Relaxed structures: TiWO4

Biaxial strain was applied to TiWO4 in the (001) plane. Positive strain is tensile. Indices refer to the conventional cell of the ordered crystal (Cmmm). On the tetragonal axes of the simpler crystal in which Ti and W aren't told apart, (001) is of the type {001}. The atoms and the rest of the lattice relaxed, so that the only stress is the imposed one.

TiWO4 (Cmmm), -2.4% biaxial strain in the (001) plane, relaxed in PBE:
{"group": "Cmmm", "cell": {"a": 6.515, "b": 6.751, "c": 2.936}, "sites": [["O", "4g", 0.2017, 0, 0], ["O", "4j", 0, 0.2935, 0.5], ["Ti", "2d", 0, 0, 0.5], ["W", "2b", 0, 0.5, 0]]}

TiWO4 (Cmmm), -1.2% biaxial strain in the (001) plane, relaxed in PBE:
{"group": "Cmmm", "cell": {"a": 6.596, "b": 6.834, "c": 2.901}, "sites": [["O", "4g", 0.2035, 0, 0], ["O", "4j", 0, 0.2928, 0.5], ["Ti", "2d", 0, 0, 0.5], ["W", "2b", 0, 0.5, 0]]}

TiWO4 (Cmmm), +1.2% biaxial strain in the (001) plane, relaxed in PBE:
{"group": "Cmmm", "cell": {"a": 6.756, "b": 7.0, "c": 2.842}, "sites": [["O", "4g", 0.2066, 0, 0], ["O", "4j", 0, 0.2924, 0.5], ["Ti", "2d", 0, 0, 0.5], ["W", "2b", 0, 0.5, 0]]}

TiWO4 (Cmmm), +2.4% biaxial strain in the (001) plane, relaxed in PBE:
{"group": "Cmmm", "cell": {"a": 6.836, "b": 7.083, "c": 2.818}, "sites": [["O", "4g", 0.208, 0, 0], ["O", "4j", 0, 0.2928, 0.5], ["Ti", "2d", 0, 0, 0.5], ["W", "2b", 0, 0.5, 0]]}

TiWO4 (Cmmm), +2.4% biaxial strain in the (001) plane, other dimensions held, relaxed in PBE:
{"group": "Cmmm", "cell": {"a": 6.836, "b": 7.083, "c": 2.87}, "sites": [["O", "4g", 0.2066, 0, 0], ["O", "4j", 0, 0.295, 0.5], ["Ti", "2d", 0, 0, 0.5], ["W", "2b", 0, 0.5, 0]]}
